Relaxed structures: Nb5Te4

In Nb5Te4, one Te atom in 12 was replaced by P, Se or I. All runs used one cell of 27 atoms, in which the atoms and the lattice relaxed.

Nb5Te4 (I4/m), relaxed in r2SCAN:
{"group": "I4/m", "cell": {"a": 10.368, "c": 3.72}, "sites": [["Nb", "2a", 0, 0, 0], ["Nb", "8h", 0.1176, 0.8136, 0.5], ["Te", "8h", 0.0625, 0.2843, 0]]}

P substituting for Te in Nb5Te4 (I4/m), 1 in 12, relaxed in r2SCAN:
27
Lattice="-5.162 -5.1015 -5.5221 -5.2156 5.1552 5.5221 5.162 5.1015 -5.5221" pbc="T T T"
Te -2.899 -0.635 -7.35
Te -0.625 2.979 -7.347
Nb -1.927 1.26 -5.522
Nb 1.242 1.875 -5.522
Te -4.57 2.156 -5.522
Te 2.201 4.503 -5.522
Nb -3.237 3.994 -3.858
Nb -3.91 -3.21 -3.711
Te -2.899 -0.635 -3.694
Te -0.625 2.979 -3.697
Nb -6.431 3.239 -3.717
Nb 3.232 6.362 -3.656
Nb -1.93 1.26 -1.866
Te -4.561 2.235 -1.851
Te -2.257 5.746 -1.873
Nb 1.252 1.892 -1.811
Nb -5.2 5.145 -1.84
Nb -1.269 8.34 -1.805
Nb -8.399 -1.108 -1.664
Nb -0.025 0.012 0
P -7.728 0.754 0
Nb -6.535 3.041 0
Te -0.65 2.957 0
Nb -3.249 3.905 0
Nb -5.2 5.145 1.84
Te -4.561 2.235 1.851
Te -2.257 5.746 1.873

P substituting for Te in Nb5Te4 (I4/m), 1 in 12, relaxed in PBEsol:
27
Lattice="-5.11 -5.0594 -5.3996 -5.163 5.1126 5.3996 5.11 5.0594 -5.3996" pbc="T T T"
Te -2.897 -0.594 -7.189
Te -0.585 2.982 -7.183
Nb -1.928 1.28 -5.4
Nb 1.265 1.888 -5.4
Te -4.553 2.127 -5.4
Te 2.163 4.503 -5.4
Nb -3.187 3.917 -3.741
Nb -3.838 -3.166 -3.617
Te -2.897 -0.594 -3.61
Te -0.585 2.982 -3.616
Nb -6.405 3.193 -3.628
Nb 3.178 6.348 -3.572
Nb -1.932 1.289 -1.827
Nb 1.273 1.893 -1.783
Te -4.55 2.185 -1.809
Nb -5.148 5.1 -1.796
Te -2.208 5.667 -1.825
Nb -1.295 8.252 -1.772
Nb -8.297 -1.142 -1.659
Nb -0.02 0.013 0
P -7.64 0.707 0
Nb -6.49 3.012 0
Te -0.601 2.954 0
Nb -3.2 3.831 0
Te -4.55 2.185 1.809
Nb -5.148 5.1 1.796
Te -2.208 5.667 1.825

P substituting for Te in Nb5Te4 (I4/m), 1 in 12, relaxed in HSE06:
27
Lattice="-5.1386 -5.086 -5.4106 -5.1866 5.1341 5.4106 5.1386 5.086 -5.4106" pbc="T T T"
Te -2.894 -0.618 -7.207
Te -0.608 2.976 -7.195
Nb -1.952 1.272 -5.411
Nb 1.265 1.907 -5.411
Te -4.552 2.152 -5.411
Te 2.184 4.508 -5.411
Nb -3.193 3.948 -3.748
Nb -3.87 -3.173 -3.619
Te -2.894 -0.618 -3.615
Te -0.608 2.976 -3.626
Nb -6.425 3.194 -3.646
Nb 3.187 6.37 -3.584
Nb -1.952 1.284 -1.827
Nb 1.269 1.913 -1.792
Te -4.558 2.212 -1.811
Nb -5.171 5.124 -1.805
Te -2.228 5.71 -1.826
Nb -1.287 8.28 -1.764
Nb -8.332 -1.138 -1.662
Nb -0.019 0.013 0
P -7.679 0.729 0
Te -0.618 2.948 0
Nb -6.521 3.008 0
Nb -3.199 3.853 0
Te -4.558 2.212 1.811
Nb -5.171 5.124 1.805
Te -2.228 5.71 1.826

Se substituting for Te in Nb5Te4 (I4/m), 1 in 12, relaxed in r2SCAN:
27
Lattice="-5.1789 -5.128 -5.5472 -5.2056 5.1547 5.5472 5.1789 5.128 -5.5472" pbc="T T T"
Te -2.926 -0.647 -7.387
Te -0.636 2.973 -7.381
Nb -1.932 1.241 -5.547
Nb 1.239 1.905 -5.547
Te -4.56 2.186 -5.547
Te 2.241 4.513 -5.547
Nb -3.261 3.966 -3.773
Nb -3.954 -3.233 -3.713
Te -2.926 -0.647 -3.708
Te -0.636 2.973 -3.714
Nb -6.419 3.235 -3.711
Nb 3.25 6.368 -3.663
Nb -1.929 1.24 -1.885
Te -4.548 2.22 -1.854
Te -2.247 5.776 -1.867
Nb -8.44 -1.162 -1.774
Nb 1.225 1.895 -1.834
Nb -5.199 5.148 -1.833
Nb -1.24 8.363 -1.836
Nb -0.006 0 0
Se -7.607 0.71 0
Te -0.654 2.937 0
Nb -6.465 3.135 0
Nb -3.254 3.925 0
Nb -5.199 5.148 1.833
Te -4.548 2.22 1.854
Te -2.247 5.776 1.867

Se substituting for Te in Nb5Te4 (I4/m), 1 in 12, relaxed in PBEsol:
27
Lattice="-5.1312 -5.085 -5.4103 -5.1602 5.1139 5.4103 5.1312 5.085 -5.4103" pbc="T T T"
Te -2.921 -0.601 -7.207
Te -0.594 2.973 -7.201
Nb -1.939 1.267 -5.41
Nb 1.262 1.916 -5.41
Te -4.552 2.15 -5.41
Te 2.196 4.511 -5.41
Nb -3.202 3.895 -3.674
Nb -3.878 -3.175 -3.613
Te -2.921 -0.601 -3.614
Te -0.594 2.973 -3.62
Nb -6.402 3.184 -3.619
Nb 3.192 6.356 -3.58
Nb -1.94 1.271 -1.83
Nb 1.253 1.91 -1.797
Te -4.547 2.178 -1.808
Nb -5.152 5.105 -1.792
Te -2.204 5.692 -1.818
Nb -1.271 8.269 -1.791
Nb -8.333 -1.19 -1.736
Nb -0.004 0.002 0
Se -7.531 0.664 0
Te -0.605 2.942 0
Nb -6.451 3.082 0
Nb -3.199 3.85 0
Te -4.547 2.178 1.808
Nb -5.152 5.105 1.792
Te -2.204 5.692 1.818

Se substituting for Te in Nb5Te4 (I4/m), 1 in 12, relaxed in HSE06:
27
Lattice="-5.1594 -5.1137 -5.4212 -5.1839 5.1382 5.4212 5.1594 5.1137 -5.4212" pbc="T T T"
Te -2.924 -0.623 -7.222
Te -0.615 2.97 -7.213
Nb -1.966 1.264 -5.421
Nb 1.263 1.942 -5.421
Te -4.557 2.181 -5.421
Te 2.228 4.519 -5.421
Nb -3.208 3.924 -3.674
Nb -3.907 -3.184 -3.621
Te -2.924 -0.623 -3.62
Te -0.615 2.97 -3.63
Nb -6.423 3.188 -3.627
Nb 3.197 6.381 -3.581
Nb -1.962 1.267 -1.84
Nb 1.252 1.93 -1.8
Te -4.553 2.203 -1.807
Nb -5.177 5.131 -1.792
Te -2.226 5.739 -1.819
Nb -1.263 8.302 -1.795
Nb -8.368 -1.19 -1.747
Nb -0.002 0.002 0
Se -7.575 0.679 0
Te -0.623 2.933 0
Nb -6.476 3.083 0
Nb -3.197 3.876 0
Te -4.553 2.203 1.807
Nb -5.177 5.131 1.792
Te -2.226 5.739 1.819

I substituting for Te in Nb5Te4 (I4/m), 1 in 12, relaxed in r2SCAN (doubtful: the cells may differ in a second way, such as a distortion that only some of them made, so their differences needn't come from the stated change):
27
Lattice="-5.1252 -5.1284 -6.2349 -5.1059 5.108 6.2349 5.1252 5.1284 -6.2349" pbc="T T T"
Nb -1.692 0.993 -10.377
Nb 0.97 1.703 -10.317
Te -2.857 -0.72 -8.299
Nb -0.005 0.002 -8.27
Te -0.725 2.85 -8.294
Nb -1.728 0.999 -6.235
Nb 1.022 1.73 -6.235
Te -4.388 2.305 -6.235
Te 2.327 4.418 -6.235
Te -2.857 -0.72 -4.171
Nb -0.005 0.002 -4.2
Te -0.725 2.85 -4.175
Nb -6.103 3.411 -4.135
Nb -3.442 4.091 -4.075
Nb 0.97 1.703 -2.152
Nb -1.692 0.993 -2.093
Te -4.406 2.247 -2.047
Te -2.247 5.829 -2.048
Nb -10.202 -0.016 0
I -7.371 0.673 0
Te -0.664 2.818 0
Nb -6.106 3.439 0
Nb -3.379 4.099 0
Te -4.406 2.247 2.047
Te -2.247 5.829 2.048
Nb -6.103 3.411 4.135
Nb -3.442 4.091 4.075

I substituting for Te in Nb5Te4 (I4/m), 1 in 12, relaxed in PBEsol (doubtful: it relaxed to a cell whose proportions differ from the given one's by over 8%):
27
Lattice="-5.1515 -5.1533 -5.4492 -5.1286 5.1293 5.4492 5.1515 5.1533 -5.4492" pbc="T T T"
Te -2.959 -0.609 -7.266
Nb -0.006 0.003 -7.266
Te -0.594 2.929 -7.278
Nb -1.939 1.243 -5.449
Nb 1.259 1.955 -5.449
Te -4.532 2.197 -5.449
Te 2.202 4.539 -5.449
Nb -3.895 -3.221 -3.659
Te -2.959 -0.609 -3.632
Nb -0.006 0.003 -3.633
Te -0.594 2.929 -3.62
Nb -6.389 3.179 -3.625
Nb -3.2 3.89 -3.618
Nb 3.206 6.392 -3.638
Nb -8.351 -1.264 -1.831
Nb -1.945 1.238 -1.811
Nb 1.256 1.932 -1.791
Te -4.525 2.196 -1.817
Te -2.182 5.745 -1.814
Nb -1.238 8.332 -1.825
I -7.263 0.575 0
Te -0.609 2.934 0
Nb -6.378 3.213 0
Nb -3.189 3.897 0
Nb 0.017 10.272 0
Te -4.525 2.196 1.817
Te -2.182 5.745 1.814

I substituting for Te in Nb5Te4 (I4/m), 1 in 12, relaxed in HSE06 (doubtful: the cells may differ in a second way, such as a distortion that only some of them made, so their differences needn't come from the stated change):
27
Lattice="-5.0826 -5.0863 -6.202 -5.0686 5.0711 6.202 5.0826 5.0863 -6.202" pbc="T T T"
Nb -1.672 0.987 -10.311
Nb 0.963 1.69 -10.247
Te -2.842 -0.702 -8.245
Nb -0.004 0 -8.205
Te -0.71 2.835 -8.236
Nb -1.727 0.99 -6.202
Nb 1.024 1.732 -6.202
Te -4.369 2.299 -6.202
Te 2.315 4.408 -6.202
Te -2.842 -0.702 -4.159
Nb -0.004 0 -4.199
Te -0.71 2.835 -4.168
Nb -6.059 3.399 -4.107
Nb -3.42 4.058 -4.04
Nb 0.963 1.69 -2.157
Nb -1.672 0.987 -2.093
Te -4.389 2.22 -2.026
Te -2.22 5.773 -2.017
Nb -10.118 -0.006 0
I -7.33 0.65 0
Te -0.636 2.79 0
Nb -6.08 3.406 0
Nb -3.347 4.046 0
Te -4.389 2.22 2.026
Te -2.22 5.773 2.017
Nb -3.42 4.058 4.04
Nb -6.059 3.399 4.107
